Relaxed structures: Ag2PdSnO4

In Ag2PdSnO4, every Sn atom was replaced by Si, Ge or Pb. Each began in the structure of Ag2PdSnO4, and the atoms and the lattice relaxed within its symmetry.

Ag2PdPbO4 (I-4m2), held on the lattice of Ag2PdSnO4, relaxed in PBEsol (Quantum ESPRESSO):
{"group": "I-4m2", "cell": {"a": 4.582, "c": 9.637}, "sites": [["Ag", "2b", 0, 0, 0.5], ["Ag", "2d", 0, 0.5, 0.75], ["O", "4e", 0, 0, 0.2418], ["O", "4f", 0, 0.5, 0.0411], ["Pb", "2a", 0, 0, 0], ["Pd", "2c", 0, 0.5, 0.25]]}
